MnNiSeS (P-4m2)

MnNiSeS was built from MnCoS2 (P-4m2) by replacing Co by Ni, then making a 4 + 4 superlattice of S and Se (001) planes.

Method
Structure relaxed by r2SCAN+rVV10 in the program VASP. Relaxed separately: rev-vdW-DF2 (VASP).

Computing times, on virtual CPUs of a shared Intel Xeon server
Method | k-points | One run
r2SCAN+rVV10 (VASP) | 9×9×2 | 9 min on 16 CPUs
rev-vdW-DF2 (VASP) | 9×9×2 | 2.5 min on 16 CPUs
One run is the wall time to compute the 16-atom cell from scratch, at fixed geometry with those k-points, plus any analysis of its bands, orbitals and charges, which differs between methods.

The properties listed below are for a state with no moment on Mn or Ni. The formation energy's elemental references include antiferromagnetic fcc Mn and the S8 molecule. Optical values are for the mean permittivity over polarisations, from direct transitions, broadened by 0.1 eV or more, and lack excitons, local fields and phonons. They have a k-mesh of their own (12×12×4), which can leave them a few per cent off. Free electrons have Gaussian fillings of 0.2 eV here, and an assumed damping of 0.1 eV. In tests on known metals, the reflectance of orange or red light was typically 5 points off, but up to 30 in coloured ones such as copper and gold. In tests on known crystals, the index and extinction at 193 nm were typically 0.1 off, and at times 0.6.

Structure
The crystal is tetragonal (P-4m2). Its primitive cell in fractional coordinates:
a, b, c = 3.606, 3.606, 21.064 Å; α, β, γ = 90°, 90°, 90°
Se 0 0.5 0.0561
Se 0 0.5 0.3181
Se 0.5 0 0.1819
Se 0.5 0 0.4439
S 0 0.5 0.5704
S 0 0.5 0.8088
S 0.5 0 0.6912
S 0.5 0 0.9296
Mn 0.5 0.5 0.9868
Mn 0.5 0.5 0.25
Mn 0.5 0.5 0.5132
Mn 0.5 0.5 0.75
Ni 0 0 0.987
Ni 0 0 0.25
Ni 0 0 0.513
Ni 0 0 0.75

Properties
Property | Method and value
Formation energy (eV/atom) | r2SCAN+rVV10 gives −0.382, rev-vdW-DF2 gives −0.459
Volume per atom (Å³) | r2SCAN+rVV10 gives 17.12, rev-vdW-DF2 gives 17.17
Reflectance at 589 nm (%) | r2SCAN+rVV10 gives 39.8, rev-vdW-DF2 gives 41.1
Refractive index at 589 nm | r2SCAN+rVV10 gives 2.47, rev-vdW-DF2 gives 2.86
Extinction coefficient at 193 nm | r2SCAN+rVV10 gives 1.43, rev-vdW-DF2 gives 1.41

It has no band gap in r2SCAN+rVV10. The hybrid HSE06 in the program VASP has no result, as it failed a test of convergence.